Relaxed structures: Co4GeSi3

Biaxial strain was applied to Co4GeSi3 in the (0001) plane. Positive strain is tensile. Indices refer to the conventional cell of the ordered crystal (R3). On the cubic axes of the simpler crystal in which Si and Ge aren't told apart, (0001) is of the type {111}. The atoms and the rest of the lattice relaxed, so that the only stress is the imposed one.

Co4GeSi3 (R3), -1.5% biaxial strain in the (0001) plane, relaxed in r2SCAN (VASP):
{"group": "R3", "cell": {"a": 6.16, "c": 7.807}, "sites": [["Co", "3a", 0, 0, 0.6481], ["Co", "9b", 0.0228, 0.7628, 0.1161], ["Ge", "3a", 0, 0, 0.3448], ["Si", "9b", 0.109, 0.3989, 0.5529]]}

Co4GeSi3 (R3), -1.5% biaxial strain in the (0001) plane, relaxed in PBEsol (Quantum ESPRESSO):
{"group": "R3", "cell": {"a": 6.159, "c": 7.806}, "sites": [["Co", "3a", 0, 0, 0.6482], ["Co", "9b", 0.0228, 0.7628, 0.1161], ["Ge", "3a", 0, 0, 0.3446], ["Si", "9b", 0.1086, 0.3981, 0.5529]]}

Co4GeSi3 (R3), -0.75% biaxial strain in the (0001) plane, relaxed in r2SCAN (VASP):
{"group": "R3", "cell": {"a": 6.207, "c": 7.759}, "sites": [["Co", "3a", 0, 0, 0.648], ["Co", "9b", 0.0223, 0.7618, 0.1164], ["Ge", "3a", 0, 0, 0.3444], ["Si", "9b", 0.1088, 0.3988, 0.5528]]}

Co4GeSi3 (R3), -0.75% biaxial strain in the (0001) plane, relaxed in PBEsol (Quantum ESPRESSO):
{"group": "R3", "cell": {"a": 6.206, "c": 7.756}, "sites": [["Co", "3a", 0, 0, 0.648], ["Co", "9b", 0.0223, 0.7618, 0.1164], ["Ge", "3a", 0, 0, 0.3442], ["Si", "9b", 0.1084, 0.398, 0.5528]]}

Co4GeSi3 (R3), +0.75% biaxial strain in the (0001) plane, relaxed in r2SCAN (VASP):
{"group": "R3", "cell": {"a": 6.301, "c": 7.671}, "sites": [["Co", "3a", 0, 0, 0.6477], ["Co", "9b", 0.0211, 0.7596, 0.117], ["Ge", "3a", 0, 0, 0.3434], ["Si", "9b", 0.1085, 0.3984, 0.5526]]}

Co4GeSi3 (R3), +0.75% biaxial strain in the (0001) plane, relaxed in PBEsol (Quantum ESPRESSO):
{"group": "R3", "cell": {"a": 6.3, "c": 7.667}, "sites": [["Co", "3a", 0, 0, 0.6478], ["Co", "9b", 0.0213, 0.7596, 0.1169], ["Ge", "3a", 0, 0, 0.3432], ["Si", "9b", 0.1081, 0.3978, 0.5527]]}

Co4GeSi3 (R3), +0.75% biaxial strain in the (0001) plane, relaxed in PBE (GPAW):
{"group": "R3", "cell": {"a": 6.383, "c": 7.776}, "sites": [["Co", "3a", 0, 0, 0.6472], ["Co", "9b", 0.0197, 0.7588, 0.1171], ["Ge", "3a", 0, 0, 0.3431], ["Si", "9b", 0.1085, 0.3978, 0.5528]]}

Co4GeSi3 (R3), +1.5% biaxial strain in the (0001) plane, relaxed in r2SCAN (VASP):
{"group": "R3", "cell": {"a": 6.348, "c": 7.631}, "sites": [["Co", "3a", 0, 0, 0.6476], ["Co", "9b", 0.0204, 0.7585, 0.1173], ["Ge", "3a", 0, 0, 0.3428], ["Si", "9b", 0.1083, 0.3981, 0.5526]]}

Co4GeSi3 (R3), +1.5% biaxial strain in the (0001) plane, relaxed in PBEsol (Quantum ESPRESSO):
{"group": "R3", "cell": {"a": 6.347, "c": 7.626}, "sites": [["Co", "3a", 0, 0, 0.6478], ["Co", "9b", 0.0207, 0.7585, 0.1172], ["Ge", "3a", 0, 0, 0.3426], ["Si", "9b", 0.108, 0.3976, 0.5527]]}

Co4GeSi3 (R3), +1.5% biaxial strain in the (0001) plane, relaxed in PBE (GPAW):
{"group": "R3", "cell": {"a": 6.431, "c": 7.735}, "sites": [["Co", "3a", 0, 0, 0.647], ["Co", "9b", 0.0189, 0.7576, 0.1174], ["Ge", "3a", 0, 0, 0.3425], ["Si", "9b", 0.1084, 0.3976, 0.5528]]}

Co4GeSi3 (R3), +1.5% biaxial strain in the (0001) plane, other dimensions held, relaxed in r2SCAN (VASP):
{"group": "R3", "cell": {"a": 6.348, "c": 7.712}, "sites": [["Co", "3a", 0, 0, 0.6469], ["Co", "9b", 0.0193, 0.7586, 0.1173], ["Ge", "3a", 0, 0, 0.3431], ["Si", "9b", 0.109, 0.3983, 0.5527]]}

Co4GeSi3 (R3), +1.5% biaxial strain in the (0001) plane, other dimensions held, relaxed in PBEsol (Quantum ESPRESSO):
{"group": "R3", "cell": {"a": 6.347, "c": 7.709}, "sites": [["Co", "3a", 0, 0, 0.647], ["Co", "9b", 0.0196, 0.7586, 0.1173], ["Ge", "3a", 0, 0, 0.3428], ["Si", "9b", 0.1086, 0.3977, 0.5528]]}

Co4GeSi3 (R3), +1.5% biaxial strain in the (0001) plane, other dimensions held, relaxed in PBE (GPAW):
{"group": "R3", "cell": {"a": 6.431, "c": 7.819}, "sites": [["Co", "3a", 0, 0, 0.6462], ["Co", "9b", 0.0176, 0.7576, 0.1175], ["Ge", "3a", 0, 0, 0.3427], ["Si", "9b", 0.109, 0.3977, 0.5529]]}
